Crystal record: Nb8RuAl3C4 (Imm2)

The starting structure is that of Nb2AlC (P6_3/mmc), with 1/4 of the Al replaced by Ru in one ordered arrangement.

The geometry is from r2SCAN (our DFT code, 500 eV cutoff) under symmetry constraints. Values from the machine-learned potential PET-OMat-S, the hybrid HSE06 (our DFT code) and the hybrid HISS (our DFT code) follow a separate relaxation.

Computing times, on virtual CPUs of a shared AMD EPYC server
Method | k-points | One run
r2SCAN (our DFT code) | 10×10×10 | 1.9 min on 4 CPUs
r2SCAN (VASP) | 10×10×10 | not given
TASK (VASP) | 10×10×10 | not given
rSCAN (VASP) | 10×10×10 | not given
HSE06 (our DFT code) | 10×10×10 | 2.6 min on 16 CPUs
HISS (our DFT code) | 10×10×10 | 3.1 min on 16 CPUs
PET-OMat-S | n/a | under 1 s on 1 CPU
One run is the wall time to compute the 16-atom cell from scratch, at fixed geometry with those k-points, plus any analysis of its bands, orbitals and charges, which differs between methods.

The formation energy's elemental references include diamond-cubic C. HSE06 tends to make a metal's bands too wide and its moments too large, so a GGA is often nearer to measurement. HISS tends to make a metal's bands too wide and its moments too large, so a GGA is often nearer to measurement. HISS is a doubly range-separated hybrid on PBE, with exact exchange only at middle range. The density of states is a broadened average over interpolated bands, and can be 20% or more from the value at the Fermi level itself. The k-mesh alone can make changes of about 3% in the density of states, so its trend here is hardly resolved.

Property | r2SCAN | PET-OMat-S | HSE06 | HISS
Formation energy (eV/atom) | −0.568 | −0.470 | −0.622 | n/a
Bulk modulus (GPa) | n/a | 177 | n/a | n/a
Density of states within 0.4 eV of E_F (states/eV per atom) | 0.39 | n/a | 0.29 | 0.27

At 0 K, PET-OMat-S finds it unstable, with imaginary vibration in a supercell of 64 atoms (down to 38i cm⁻¹).

The crystal is orthorhombic (Imm2). Its primitive cell in fractional coordinates:
a, b, c = 3.119, 5.364, 14.145 Å; α, β, γ = 79.07°, 96.33°, 90°
C 0.1232 0.8784 0.2463
C 0.3761 0.624 0.7523
C 0.6239 0.3763 0.2477
C 0.8768 0.1248 0.7537
Al 0.5 0.7932 0
Al 0.7502 0.9196 0.5003
Al 0.2498 0.4199 0.4997
Nb 0.1683 0.1648 0.3367
Nb 0.9192 0.7473 0.8384
Nb 0.0808 0.5857 0.1616
Nb 0.3308 0.0048 0.6616
Nb 0.6692 0.6664 0.3384
Nb 0.4231 0.2468 0.8462
Nb 0.5769 0.093 0.1538
Nb 0.8317 0.5015 0.6633
Ru 0 0.3537 0